Relaxed structures: Mn4GaAl

The outermost plane of Al on both faces of a (100) film of Mn4GaAl was replaced by Si, Cd or In. The film has 24 atoms in its cell. They relaxed, at the in-plane lattice that an earlier step gave it.

A (100) film of Mn4GaAl, about 8 Å thick ({110} on the underlying tetragonal axes), spin-polarized, relaxed in PBEsol (doubtful):
24
Lattice="8.9038 0 0 0 3.8918 0 0 0 18.8405" pbc="T T F"
Ga 4.452 0 6.195
Al 0 1.946 6.219
Mn 1.713 0 6.58
Mn 7.191 0 6.58
Mn 2.82 1.946 6.581
Mn 6.084 1.946 6.581
Ga 0 0 8.374
Al 4.452 1.946 8.43
Mn 2.903 0 8.478
Mn 6.001 0 8.478
Mn 1.572 1.946 8.457
Mn 7.332 1.946 8.457
Mn 1.549 0 10.363
Mn 7.355 0 10.363
Al 0 1.946 10.41
Mn 2.88 1.946 10.384
Mn 6.024 1.946 10.384
Ga 4.452 0 10.466
Mn 2.739 0 12.26
Mn 6.165 0 12.26
Mn 1.632 1.946 12.26
Mn 7.272 1.946 12.26
Ga 0 0 12.645
Al 4.452 1.946 12.621

A (100) film of Mn4GaAl, about 8 Å thick ({110} on the underlying tetragonal axes), with Si for the outermost Al, spin-polarized, relaxed in PBEsol (doubtful):
24
Lattice="8.9038 0 0 0 3.8918 0 0 0 19.4569" pbc="T T F"
Ga 4.452 0 6.553
Si 0 1.946 6.655
Mn 2.629 1.946 6.832
Mn 6.275 1.946 6.832
Mn 1.424 0 6.926
Mn 7.48 0 6.926
Al 4.452 1.946 8.581
Mn 2.841 0 8.712
Mn 6.063 0 8.712
Mn 1.509 1.946 8.809
Mn 7.395 1.946 8.809
Ga 0 0 8.913
Ga 4.452 0 10.544
Mn 2.943 1.946 10.648
Mn 5.961 1.946 10.648
Mn 1.611 0 10.745
Mn 7.293 0 10.745
Al 0 1.946 10.876
Mn 3.028 0 12.531
Mn 5.876 0 12.531
Mn 1.823 1.946 12.625
Mn 7.08 1.946 12.625
Si 4.452 1.946 12.802
Ga 0 0 12.904

A (100) film of Mn4GaAl, about 8 Å thick ({110} on the underlying tetragonal axes), with Cd for the outermost Al, spin-polarized, relaxed in PBEsol (doubtful):
24
Lattice="8.9038 0 0 0 3.8918 0 0 0 19.4569" pbc="T T F"
Cd 0 1.946 6.163
Ga 4.452 0 6.423
Mn 1.858 0 6.864
Mn 7.046 0 6.864
Mn 2.963 1.946 6.926
Mn 5.941 1.946 6.926
Ga 0 0 8.555
Mn 1.626 1.946 8.724
Mn 7.278 1.946 8.724
Mn 2.927 0 8.817
Mn 5.977 0 8.817
Al 4.452 1.946 8.866
Mn 1.525 0 10.64
Mn 7.379 0 10.64
Al 0 1.946 10.591
Mn 2.826 1.946 10.733
Mn 6.078 1.946 10.733
Ga 4.452 0 10.902
Mn 1.489 1.946 12.531
Mn 7.415 1.946 12.531
Mn 2.594 0 12.593
Mn 6.31 0 12.593
Ga 0 0 13.034
Cd 4.452 1.946 13.294

A (100) film of Mn4GaAl, about 8 Å thick ({110} on the underlying tetragonal axes), with In for the outermost Al, spin-polarized, relaxed in PBEsol (doubtful):
24
Lattice="8.9038 0 0 0 3.8918 0 0 0 19.4569" pbc="T T F"
In 0 1.946 6.195
Ga 4.452 0 6.451
Mn 1.845 0 6.876
Mn 7.059 0 6.876
Mn 2.923 1.946 6.917
Mn 5.98 1.946 6.917
Ga 0 0 8.594
Mn 1.607 1.946 8.74
Mn 7.296 1.946 8.74
Mn 2.925 0 8.815
Mn 5.979 0 8.815
Al 4.452 1.946 8.825
Mn 1.527 0 10.642
Mn 7.377 0 10.642
Al 0 1.946 10.632
Mn 2.845 1.946 10.717
Mn 6.059 1.946 10.717
Ga 4.452 0 10.863
Mn 1.528 1.946 12.54
Mn 7.375 1.946 12.54
Mn 2.607 0 12.581
Mn 6.297 0 12.581
Ga 0 0 13.005
In 4.452 1.946 13.262
